Relaxed structures: AgMnS2

In AgMnS2, every Mn atom was replaced by V, Fe or Co. Each began in the structure of AgMnS2, and the atoms and the lattice relaxed within its symmetry.

AgMnS2 (P63/mmc), spin-polarized, relaxed in rMS-RPBEl (VASP):
{"group": "P6_3/mmc", "cell": {"a": 3.367, "c": 14.682}, "sites": [["Ag", "2c", "1/3", "2/3", 0.25], ["Mn", "2a", 0, 0, 0], ["S", "4f", "1/3", "2/3", 0.0868]]}

AgVS2 (P63/mmc), unstable to distortion according to a learned potential, relaxed in r2SCAN (VASP):
{"group": "P6_3/mmc", "cell": {"a": 3.225, "c": 15.409}, "sites": [["Ag", "2c", "1/3", "2/3", 0.25], ["S", "4f", "1/3", "2/3", 0.0931], ["V", "2a", 0, 0, 0]]}

AgVS2 (P63/mmc), unstable to distortion according to a learned potential, relaxed in rMS-RPBEl (VASP):
{"group": "P6_3/mmc", "cell": {"a": 3.218, "c": 15.507}, "sites": [["Ag", "2c", "1/3", "2/3", 0.25], ["S", "4f", "1/3", "2/3", 0.0935], ["V", "2a", 0, 0, 0]]}

AgCoS2 (P63/mmc), relaxed in PBEsol (VASP):
{"group": "P6_3/mmc", "cell": {"a": 3.307, "c": 13.944}, "sites": [["Ag", "2c", "1/3", "2/3", 0.25], ["Co", "2a", 0, 0, 0], ["S", "4f", "1/3", "2/3", 0.0805]]}

AgCoS2 (P63/mmc), held on the lattice of AgMnS2, relaxed in PBEsol (VASP):
{"group": "P6_3/mmc", "cell": {"a": 3.243, "c": 14.676}, "sites": [["Ag", "2c", "1/3", "2/3", 0.25], ["Co", "2a", 0, 0, 0], ["S", "4f", "1/3", "2/3", 0.0812]]}
